SrAsFeMnO6 (R3)

This crystal was modelled from SrBiFeMnO6 (R3) by replacing Bi by As.

PBE: plane-wave DFT (GPAW), gave the structure
PBE+U: plane-wave DFT (VASP; U = 3.9 eV on Mn d, U = 5.3 eV on Fe d), at the PBE geometry
PET-OMat-S: machine-learned potential, relaxed for itself

Computing times, on virtual CPUs of a shared server
Method | k-points | One run
PBE (GPAW) | 6×6×6 | 2.5 min on 8 CPUs
PBE+U (VASP) | 6×6×6 | not given
PET-OMat-S | n/a | under 1 s on 1 CPU
One run is the wall time to compute the 10-atom cell from scratch, at fixed geometry with those k-points, plus any analysis of its bands, orbitals and charges, which differs between methods.

The formation energy's elemental references include antiferromagnetic fcc Mn. Bulk SrAsFeMnO6 was computed with parallel spins. At its relaxed geometry under PBE, one antiparallel start ends about 45 meV per magnetic atom lower, so the moment, gap and stability given are not the ground state's.

Property | Method and value
Band gap (eV) | PBE gives 0.12, PBE+U gives 0.80
Formation energy (eV/atom) | PBE gives −1.643
Spin moment per atom (μB) | PBE gives 0.80, PBE+U gives 0.80
Volume per atom (Å³) | PBE gives 12.30, PET-OMat-S gives 12.26
Bulk modulus (GPa) | PET-OMat-S gives 94

The PBE gap is so narrow that the bands may be crossed or inverted. In Quantum ESPRESSO, PBE gives a band gap of 0.26 eV.

At 0 K, PET-OMat-S finds no imaginary vibration in a supercell of 80 atoms.

The crystal is trigonal (R3). Its primitive cell in fractional coordinates:
a, b, c = 5.625, 5.625, 5.625 Å; α, β, γ = 59.02°, 59.02°, 59.02°
O 0.7846 0.7155 0.2039
O 0.2039 0.7846 0.7155
O 0.7155 0.2039 0.7846
O 0.7514 0.1991 0.2817
O 0.2817 0.7514 0.1991
O 0.1991 0.2817 0.7514
Mn 0.0089 0.0089 0.0089
Fe 0.4855 0.4855 0.4855
Sr 0.2547 0.2547 0.2547
As 0.8147 0.8147 0.8147